Magnetic moments of CoFe2V2O8 (Cmce)

The starting structure is that of Mg2CoV2O8 (Cmce), with Mg replaced by Fe.

Method
VASP relaxed the atoms and the lattice in PBE+U, with PBE PAW potentials (O, V_pv, Fe_pv, Co), a 520 eV cutoff, Gaussian smearing of 0.05 eV, U = 3.25 eV on V d, U = 5.3 eV on Fe d, U = 3.32 eV on Co d and 4×4×3 k-points along the computed cell's own vectors. r2SCAN was run once at that geometry, with no U, from the same starting spins. The spins are collinear and spin–orbit coupling is left out, so no moment has an orbital part. An atom's moment is the part within a sphere round it, so the atoms' moments needn't add up to the cell's. In a test, such moments on V to Ni lay typically 0.2 to 0.4 μB from measured ordered moments. In a test, a search of spin orders like the one below ended with antiparallel spins for three in four known antiferromagnets, and with parallel ones for seven in eight ferromagnets.

Computing times, on virtual CPUs of a shared server
Method | k-points | Work | Runs | Total CPU time
PBE+U (VASP) | 4×4×3 | 1 cell of 26 atoms, relaxed | 12 | 59 h
r2SCAN (VASP) | 4×4×3 | 1 cell of 26 atoms, fixed geometry | 1 | 8 h
A total includes any relaxation, mostly from another method's geometry, and further runs for band edges, spin states, other properties or references, whose cells and meshes can differ.

The PBE+U formation energy is against the pure elements, each relaxed by the same method but with no U on V, Fe or Co. It includes the fitted corrections of Wang et al. (2021) that the Materials Project uses: −0.687 eV for each O, −1.700 eV for each V, −2.256 eV for each Fe and −1.638 eV for each Co. In a test on known compounds, such values lay typically 0.05 eV per atom from measured enthalpies, and over 0.18 in one case of ten. It doesn't show whether the crystal is stable against other compounds.

Structure
The crystal is orthorhombic (Cmce). Its 26-atom cell in fractional coordinates:
a, b, c = 6.723, 6.723, 8.395 Å; α, β, γ = 90°, 90°, 125.83°
O 0.8476 0.6174 0.5037
O 0.6174 0.8476 0.4963
O 0.1174 0.3476 0.0037
O 0.3476 0.1174 0.9963
O 0.1524 0.3826 0.4963
O 0.3826 0.1524 0.5037
O 0.8826 0.6524 0.9963
O 0.6524 0.8826 0.0037
O 0.255 0.745 0.7226
O 0.745 0.255 0.2774
O 0.245 0.755 0.2226
O 0.755 0.245 0.7774
O 0.996 0.004 0.7459
O 0.004 0.996 0.2541
O 0.504 0.496 0.2459
O 0.496 0.504 0.7541
V 0.3799 0.6201 0.6179
V 0.6201 0.3799 0.3821
V 0.1201 0.8799 0.1179
V 0.8799 0.1201 0.8821
Fe 0.885 0.615 0.75
Fe 0.615 0.885 0.25
Fe 0.115 0.385 0.25
Fe 0.385 0.115 0.75
Co 0 0 0.5
Co 0.5 0.5 0

Spin moments in μB, in the same order of atoms:
PBE+U: 0.02 0.02 0.02 0.02 0.02 0.02 0.02 0.02 0.01 0.01 0.01 0.01 0.04 0.04 0.04 0.04 0.22 0.22 0.22 0.22 3.72 3.72 3.72 3.72 2.71 2.71
r2SCAN: 0.08 0.08 0.08 0.08 0.08 0.08 0.08 0.08 0.08 0.08 0.08 0.08 0.10 0.10 0.10 0.10 0.05 0.05 0.05 0.05 3.73 3.73 3.73 3.73 2.57 2.57

Results
Property | Method and value
Net spin moment of the 26-atom cell | PBE+U gives 22.00 μB, r2SCAN gives 22.00 μB
Formation energy | PBE+U gives −1.989 eV/atom
Volume | PBE+U gives 11.83 Å³ per atom

In PBE+U the state given has parallel spins, and a gap at the computed k-points. Its spins started with sizes of 3 μB on V, 5 μB on Fe and 0.6 μB on Co. The crystal was first relaxed from a start with parallel spins, and two other patterns of signs were then tried at that geometry. The first state is the one given. The nearest other had antiparallel spins that don't cancel, with a net moment of 10.00 μB for this cell, and lay 3 meV per atom of Co or Fe above it. So small a difference leaves the true order open. The relaxation kept the symmetry of the atoms and their starting spins. Any distortions of under 0.02 Å were then averaged out.